Trigonal Nb3Cr3Ga2 from first principles

Nb3Cr3Ga2 was derived from V3Ga (Pm-3n) by replacing V by Cr, then replacing 50% of the Cr by Nb in an ordered pattern.

We optimised the atoms and lattice with plane-wave PBEsol in VASP, keeping the symmetry. We then ran SCAN (GPAW) on the result. For comparison we relaxed it with the machine-learned potential PET-OMat-S.

Computing times, on virtual CPUs of a shared server
Method | k-points | One run
PBEsol (VASP) | 8×8×8 | not given
SCAN (GPAW) | 8×8×8 | 3.8 min on 8 CPUs
PET-OMat-S | n/a | under 1 s on 1 CPU
One run is the wall time to compute the 8-atom cell from scratch, at fixed geometry with those k-points, plus any analysis of its bands, orbitals and charges, which differs between methods.

The density of states is a broadened average over interpolated bands, and can be 20% or more from the value at the Fermi level itself. The orbitals' densities at the program's own Fermi level add up to more than the PBEsol density of states. Two such values in three are over 10% too low, and some by half. The properties listed below are for a state with no moment on Cr.

The crystal is trigonal (R32). Its primitive cell in extended XYZ format, in Å:
8
Lattice="4.8506 -0.0175 -0.0175 -0.0175 4.8506 -0.0175 -0.0175 -0.0175 4.8506" pbc="T T T"
Nb 2.415 1.186 4.826
Nb 1.186 4.826 2.415
Nb 4.826 2.415 1.186
Cr 2.387 3.629 0.003
Cr 3.629 0.003 2.387
Cr 0.003 2.387 3.629
Ga 2.454 2.454 2.454
Ga 4.77 4.77 4.77

Method | Formation energy (eV/atom) | Volume per atom (Å³) | Bulk modulus (GPa) | Density of states within 0.4 eV of E_F (states/eV per atom)
PBEsol | −0.072 | 14.26 | n/a | 1.05
PET-OMat-S | −0.024 | 14.87 | 163 | n/a
SCAN | n/a | n/a | n/a | 0.95

It has no band gap in PBEsol, and the states at the Fermi level are mainly Cr d and Nb d.

At 0 K, PET-OMat-S finds no imaginary vibration in a supercell of 64 atoms. Its PBEsol energy of mixing from Cr3Ga and Nb3Ga in the Pm-3n structure is +76 meV/atom.